Hexagonal MnZn2Al6 from first principles

MnZn2Al6 was derived from MnGa2Al6 (P-62m) by rearranging the Mn and Ga atoms into a pattern of space group P-62c, then replacing Ga by Zn.

We optimised the atoms and lattice with plane-wave r2SCAN in our DFT code, keeping the symmetry. We then ran the hybrid HSE06 (our DFT code) on the result.

Computing times, on virtual CPUs of a shared AMD EPYC server
Method | k-points | One run
r2SCAN (our DFT code) | 5×5×5 | 2.3 min on 1 CPU
r2SCAN (GPAW) | 5×5×5 | not given
r2SCAN (VASP) | 5×5×5 | not given
HSE06 (our DFT code) | 5×5×5 | 1.7 min on 8 CPUs
PBEsol+DMFT (w2dynamics) | 6×6×6 | not given
One run is the wall time to compute the 18-atom cell from scratch, at fixed geometry with those k-points, plus any analysis of its bands, orbitals and charges, which differs between methods. DMFT's k-points and times are for primitive cells, which can have fewer atoms, and one run covers its bands and all the iterations of its loop.

r2SCAN tends to overstate a metal's moments. The formation energy's elemental references include antiferromagnetic fcc Mn. HSE06 tends to make a metal's bands too wide and its moments too large, so a GGA is often nearer to measurement. The density of states is a broadened average over interpolated bands, and can be 20% or more from the value at the Fermi level itself. Bulk MnZn2Al6 was computed with parallel spins. At its relaxed geometry under PBEsol, one antiparallel start ends within 15 meV per magnetic atom, so the true order is left open. That test may not hold for r2SCAN, which finds much larger moments. A review of the runs doubts the formation energy from LDA (VASP), as the result may owe much to the strain of another method's geometry.

The crystal is hexagonal (P-62c). Its primitive cell in extended XYZ format, in Å:
18
Lattice="5.6547 0 0 0 3.7155 -6.4355 0 3.7155 6.4355" pbc="T T T"
Al 0 1.375 -2.381
Al 2.827 1.375 -2.381
Al 0 4.681 0
Al 2.827 4.681 0
Al 0 1.375 2.381
Al 2.827 1.375 2.381
Al 1.414 6.298 1.891
Al 4.241 2.644 -4.509
Al 1.414 2.204 0.035
Al 4.241 2.204 -0.035
Al 1.414 2.644 4.509
Al 4.241 6.298 -1.891
Zn 0 0 0
Zn 2.827 0 0
Zn 4.241 3.716 2.145
Zn 1.414 3.716 -2.145
Mn 1.414 3.716 2.145
Mn 4.241 3.716 -2.145

At 0 K, the machine-learned potential SevenNet-l3i5 finds no imaginary vibration in a supercell of 36 atoms.

Property | r2SCAN | HSE06
Formation energy (eV/atom) | −0.023 | n/a
Spin moment per atom (μB) | 0.28 | 0.35
Volume per atom (Å³) | 15.02 | n/a
Density of states within 0.4 eV of E_F (states/eV per atom) | 0.40 | 0.35

It has no band gap in r2SCAN. It has none in HSE06 either. LDA in the program VASP disagrees on the spin moment per atom, giving 0.00 μB. PBEsol in our DFT code disagrees on the spin moment per atom, giving 0.03 μB. Dynamical mean-field theory (PBEsol+DMFT in w2dynamics; U = 6 eV and J = 0.76 eV on Mn d) describes the paramagnet at 600 K. Such results depend on U and J. The paramagnet is a metal whose quasiparticles are damped, so its mass enhancement is rough. It has a mass enhancement of 1.6 and unscreened d moments of up to 1.1 μB.